Crystal record: Ti4Hf2CN (P-3m1)

Ti4Hf2CN was derived from Ti4V2CN (P-3m1; itself made from Ti4Al2CN by substitution) by replacing V by Hf.

VASP relaxed the cell in r2SCAN, with PBE PAW potentials (C, N, Ti_sv, Hf_pv), a 520 eV cutoff, Gaussian smearing of 0.1 eV. That geometry also served for PBEsol+SOC (GPAW). A copy was also relaxed with LDA (VASP) and the machine-learned potential PET-OMat-S.

Computing times, on virtual CPUs of a shared server
Method | k-points | One run
r2SCAN (VASP) | 14×14×3 | not given
r2SCAN (GPAW) | 14×14×3 | 10 min on 8 CPUs
LDA (VASP) | 14×14×3 | not given
PBEsol+SOC (GPAW) | 14×14×3 | 4.5 min on 8 CPUs
r2SCAN+rVV10 (VASP) | 14×14×3 | not given
PET-OMat-S | n/a | under 1 s on 1 CPU
One run is the wall time to compute the 8-atom cell from scratch, at fixed geometry with those k-points, plus any analysis of its bands, orbitals and charges, which differs between methods.

The density of states is a broadened average over interpolated bands, and can be 20% or more from the value at the Fermi level itself. The formation energy's elemental references include diamond-cubic C.

The crystal is trigonal (P-3m1). Its primitive cell in POSCAR format:
Ti4Hf2CN
1.0
3.0488 0 0
-1.5244 2.6403 0
0 0 14.9536
C N Ti Hf
1 1 4 2
Direct
0 0 0
0 0 0.5
0.6667 0.3333 0.422
0.3333 0.6667 0.578
0.3333 0.6667 0.9212
0.6667 0.3333 0.0788
0.6667 0.3333 0.7465
0.3333 0.6667 0.2535

Property | Method and value
Formation energy (eV/atom) | LDA gives −0.817, PET-OMat-S gives −0.698
Volume per atom (Å³) | r2SCAN gives 15.05, LDA gives 14.25, PET-OMat-S gives 15.16
Bulk modulus (GPa) | PET-OMat-S gives 124
Density of states at E_F (states/eV per atom) | r2SCAN gives 0.74, LDA gives 0.78, PBEsol+SOC gives 0.85

It has no band gap in r2SCAN, and the states at the Fermi level are mainly Ti d and Hf d.

At 0 K, PET-OMat-S finds no imaginary vibration in a supercell of 32 atoms.